Relaxed structures: Li2PdI6

Hydrostatic pressure was applied to Li2PdI6. The atoms and the lattice relaxed at each pressure.

Li2PdI6 (I4/mmm), unstable to distortion according to a learned potential, relaxed in PBE (GPAW) (doubtful):
{"group": "I4/mmm", "cell": {"a": 8.641, "c": 8.803}, "sites": [["I", "4e", 0, 0, 0.3307], ["I", "8h", 0.2186, 0.2186, 0], ["Li", "4d", 0, 0.5, 0.25], ["Pd", "2a", 0, 0, 0]]}

Li2PdI6 (I4/mmm), unstable to distortion according to a learned potential, relaxed in LDA (SIESTA):
{"group": "I4/mmm", "cell": {"a": 8.154, "c": 8.593}, "sites": [["I", "4e", 0, 0, 0.3071], ["I", "8h", 0.23, 0.23, 0], ["Li", "4d", 0, 0.5, 0.25], ["Pd", "2a", 0, 0, 0]]}

Li2PdI6 (I4/mmm), at 0.5 GPa, relaxed in PBE (GPAW) (doubtful):
{"group": "I4/mmm", "cell": {"a": 8.552, "c": 8.733}, "sites": [["I", "4e", 0, 0, 0.3289], ["I", "8h", 0.2206, 0.2206, 0], ["Li", "4d", 0, 0.5, 0.25], ["Pd", "2a", 0, 0, 0]]}

Li2PdI6 (I4/mmm), at 0.5 GPa, relaxed in LDA (SIESTA):
{"group": "I4/mmm", "cell": {"a": 8.115, "c": 8.555}, "sites": [["I", "4e", 0, 0, 0.3074], ["I", "8h", 0.2306, 0.2306, 0], ["Li", "4d", 0, 0.5, 0.25], ["Pd", "2a", 0, 0, 0]]}

Li2PdI6 (I4/mmm), at 1 GPa, relaxed in PBE (GPAW) (doubtful):
{"group": "I4/mmm", "cell": {"a": 8.477, "c": 8.674}, "sites": [["I", "4e", 0, 0, 0.3276], ["I", "8h", 0.2222, 0.2222, 0], ["Li", "4d", 0, 0.5, 0.25], ["Pd", "2a", 0, 0, 0]]}

Li2PdI6 (I4/mmm), at 1 GPa, relaxed in LDA (SIESTA):
{"group": "I4/mmm", "cell": {"a": 8.079, "c": 8.516}, "sites": [["I", "4e", 0, 0, 0.3078], ["I", "8h", 0.2312, 0.2312, 0], ["Li", "4d", 0, 0.5, 0.25], ["Pd", "2a", 0, 0, 0]]}

Li2PdI6 (I4/mmm), at 1.5 GPa, relaxed in PBE (GPAW):
{"group": "I4/mmm", "cell": {"a": 8.312, "c": 8.784}, "sites": [["I", "4e", 0, 0, 0.3064], ["I", "8h", 0.2289, 0.2289, 0], ["Li", "4d", 0, 0.5, 0.25], ["Pd", "2a", 0, 0, 0]]}

Li2PdI6 (I4/mmm), at 1.5 GPa, relaxed in LDA (SIESTA):
{"group": "I4/mmm", "cell": {"a": 8.043, "c": 8.482}, "sites": [["I", "4e", 0, 0, 0.308], ["I", "8h", 0.2318, 0.2318, 0], ["Li", "4d", 0, 0.5, 0.25], ["Pd", "2a", 0, 0, 0]]}
